Crystal record: AuS2I (Pmma)

AuS2I was built from AuTe2I (Pmma) by replacing Te by S. Relaxed with PBEsol (VASP) in place of PBEsol (GPAW), this cell has proportions that differ by 2%, so its geometry is uncertain.

Structure relaxed by PBEsol in the program GPAW. Relaxed separately: the machine-learned potential PET-MAD-S 1.6.

Computing times, on virtual CPUs of a shared Intel Xeon server
Method | k-points | One run
PBEsol (GPAW) | 3×10×9 | 4.1 min on 2 CPUs
r2SCAN (VASP) | 3×10×9 | not given
PET-MAD-S 1.6 | n/a | under 1 s on 1 CPU
One run is the wall time to compute the 8-atom cell from scratch, at fixed geometry with those k-points, plus any analysis of its bands, orbitals and charges, which differs between methods.

The formation energy's elemental references include the I2 molecule and the S8 molecule. The density of states is a broadened average over interpolated bands, and can be 20% or more from the value at the Fermi level itself.

The crystal is orthorhombic (Pmma). Its primitive cell in fractional coordinates:
a, b, c = 12.615, 3.535, 4.495 Å; α, β, γ = 90°, 90°, 90°
S 0.5575 0.5 0.1611
S 0.4425 0.5 0.8389
S 0.9425 0.5 0.1611
S 0.0575 0.5 0.8389
I 0.25 0 0.3096
I 0.75 0 0.6904
Au 0.5 0 0.5
Au 0 0 0.5

Method | Formation energy (eV/atom) | Volume per atom (Å³) | Bulk modulus (GPa) | Density of states at E_F (states/eV per atom)
PBEsol | −0.050 | 25.05 | n/a | 0.50
PET-MAD-S 1.6 | −0.083 | 26.72 | 30 | n/a

It has no band gap in PBEsol, and the states at the Fermi level are mainly I p, S p and Au d.

At 0 K, PET-MAD-S 1.6 finds it unstable, with imaginary vibration in a supercell of 64 atoms (down to 80i cm⁻¹).